Magnetic moments of YNi4Ga8 (I4/mmm)

The starting structure is that of YCu4Al8 (I4/mmm), with Cu replaced by Ni, and Al replaced by Ga.

Method
VASP relaxed the atoms and the lattice in PBE, with PBE PAW potentials (Ni_pv, Ga_d, Y_sv), a 520 eV cutoff, Gaussian smearing of 0.1 eV and 6×6×6 k-points along the computed cell's own vectors. The spins are collinear and spin–orbit coupling is left out, so no moment has an orbital part. An atom's moment is the part within a sphere round it, so the atoms' moments needn't add up to the cell's.

Computing times, on virtual CPUs of a shared Intel Xeon server
Method | k-points | Work | Runs | Total CPU time
PBE (VASP) | 6×6×6 | 1 cell of 13 atoms, relaxed | 6 | 6.5 h
A total includes any relaxation, mostly from another method's geometry, and further runs for band edges, spin states, other properties or references, whose cells and meshes can differ.

The PBE formation energy is against the pure elements, each relaxed by the same method, and has no fitted corrections. In a test on known compounds, such values lay typically 0.05 eV per atom from measured enthalpies, and over 0.18 in one case of ten. It doesn't show whether the crystal is stable against other compounds.

Results
Property | Method and value
Net spin moment of the 13-atom cell | PBE gives 0.00 μB
Formation energy | PBE gives −0.428 eV/atom
Volume | PBE gives 14.67 Å³ per atom

In PBE the state given has no atom with a moment of 0.1 μB or more, and no gap or one of under 0.1 eV. Its spins started with sizes of 1.5 μB on Ni. The crystal was first relaxed from a start with parallel spins, and two other patterns of signs were then tried at that geometry. Both ended with much the same moments as the first. An order that wasn't tried may lie lower. The relaxation kept the symmetry of the atoms and their starting spins. Any distortions of under 0.02 Å were then averaged out.

Structure
The crystal is tetragonal, I4/mmm (No. 139), with a = 8.598 Å, c = 5.160 Å. These and the sites are of the conventional cell, and the computed one has 13 atoms.

Element | Site | Position | Spin moment in PBE (μB)
Ni | 8f | 1/4, 1/4, 1/4 | 0.00
Ga | 8i | 0, 0.3430, 0 | 0.00
Ga | 8j | 0, 0.2212, 1/2 | 0.00
Y | 2a | 0, 0, 0 | 0.00